Monoclinic Li2NiAlO4 from first principles

The starting structure is that of LiNiO2 (R-3m), with 1/2 of the Ni replaced by Al in one ordered arrangement.

Quantum ESPRESSO relaxed the cell in PBEsol, with GBRV 1.5 ultrasoft PBEsol pseudopotentials, cutoffs of 45 Ry for the orbitals and 360 Ry for the density, and Gaussian smearing of 0.1 eV. A copy was also relaxed with the machine-learned potential SevenNet-l3i5.

Computing times, on virtual CPUs of a shared server
Method | k-points | One run
PBEsol (Quantum ESPRESSO) | 13×13×8 | 4.9 min on 16 CPUs
SevenNet-l3i5 | n/a | 1 s on 1 CPU
One run is the wall time to compute the 8-atom cell from scratch, at fixed geometry with those k-points, plus any analysis of its bands, orbitals and charges, which differs between methods.

A machine-learned potential finds that this structure, once disturbed, distorts and gains at least 6 meV per atom. The density of states is a broadened average over interpolated bands, and can be 20% or more from the value at the Fermi level itself. PBEsol often misses the gap of magnetic compounds like this one. Bulk Li2NiAlO4 was computed with parallel spins. At its relaxed geometry under PBEsol, one antiparallel start ends within 15 meV per magnetic atom, so the true order is left open.

{"space_group": "C2/m (No. 12)", "abc_angstrom": [9.618, 2.842, 4.854], "angles": [90, 100.31, 90], "sites": [["Li", "4i", 0.2575, 0, 0.2588], ["O", "4i", 0.1085, 0, 0.8736], ["O", "4i", 0.6115, 0, 0.362], ["Al", "2b", 0, 0.5, 0], ["Ni", "2c", 0, 0, 0.5]]}

Method | Formation energy (eV/atom) | Spin moment per atom (μB) | Volume per atom (Å³) | Density of states at E_F (states/eV per atom)
PBEsol | −2.071 | 0.12 | 8.16 | 0.26
SevenNet-l3i5 | n/a | n/a | 8.44 | n/a

It has no band gap in PBEsol, and the states at the Fermi level are mainly Ni d and O p.

At 0 K, SevenNet-l3i5 finds it unstable, with imaginary vibration at the zone centre (down to 105i cm⁻¹).